Relaxed structures: Li4AgF5

In Li4AgF5, every Ag atom was replaced by Na or Cu. Each began in the structure of Li4AgF5, and the atoms and the lattice relaxed within its symmetry.

Li4AgF5 (I4/mmm), unstable to distortion according to a learned potential, relaxed in PBEsol:
{"group": "I4/mmm", "cell": {"a": 3.141, "c": 21.371}, "sites": [["Ag", "2b", 0, 0, 0.5], ["F", "2a", 0, 0, 0], ["F", "4e", 0, 0, 0.2056], ["F", "4e", 0, 0, 0.3817], ["Li", "4e", 0, 0, 0.1172], ["Li", "4e", 0, 0, 0.2938]]}

Li4NaF5 (I4/mmm), held on the lattice of Li4AgF5, relaxed in PBEsol:
{"group": "I4/mmm", "cell": {"a": 3.141, "c": 21.371}, "sites": [["F", "2a", 0, 0, 0], ["F", "4e", 0, 0, 0.2039], ["F", "4e", 0, 0, 0.388], ["Li", "4e", 0, 0, 0.1123], ["Li", "4e", 0, 0, 0.2962], ["Na", "2b", 0, 0, 0.5]]}
